Relaxed structures: KLaSn2O6

In KLaSn2O6, every K atom was replaced by Li, Na or Rb. Each began in the structure of KLaSn2O6, and the atoms and the lattice relaxed within its symmetry.

KLaSn2O6 (I-42m), unstable to distortion according to a learned potential, relaxed in LDA (CP2K):
{"group": "I-42m", "cell": {"a": 5.585, "c": 8.194}, "sites": [["K", "2a", 0, 0, 0], ["La", "2b", 0, 0, 0.5], ["O", "4c", 0, 0.5, 0], ["O", "8i", 0.1916, 0.1916, 0.2681], ["Sn", "4d", 0, 0.5, 0.25]]}

LiLaSn2O6 (I-42m), unstable to distortion according to a learned potential, relaxed in PBEsol (VASP):
{"group": "I-42m", "cell": {"a": 5.574, "c": 8.137}, "sites": [["La", "2b", 0, 0, 0.5], ["Li", "2a", 0, 0, 0], ["O", "4c", 0, 0.5, 0], ["O", "8i", 0.177, 0.177, 0.2514], ["Sn", "4d", 0, 0.5, 0.25]]}

RbLaSn2O6 (I-42m), unstable to distortion according to a learned potential, relaxed in LDA (CP2K):
{"group": "I-42m", "cell": {"a": 5.631, "c": 8.246}, "sites": [["La", "2b", 0, 0, 0.5], ["O", "4c", 0, 0.5, 0], ["O", "8i", 0.1961, 0.1961, 0.2741], ["Rb", "2a", 0, 0, 0], ["Sn", "4d", 0, 0.5, 0.25]]}

RbLaSn2O6 (I-42m), held on the lattice of KLaSn2O6, relaxed in PBEsol (VASP):
{"group": "I-42m", "cell": {"a": 5.657, "c": 8.274}, "sites": [["La", "2b", 0, 0, 0.5], ["O", "4c", 0, 0.5, 0], ["O", "8i", 0.1948, 0.1948, 0.2755], ["Rb", "2a", 0, 0, 0], ["Sn", "4d", 0, 0.5, 0.25]]}
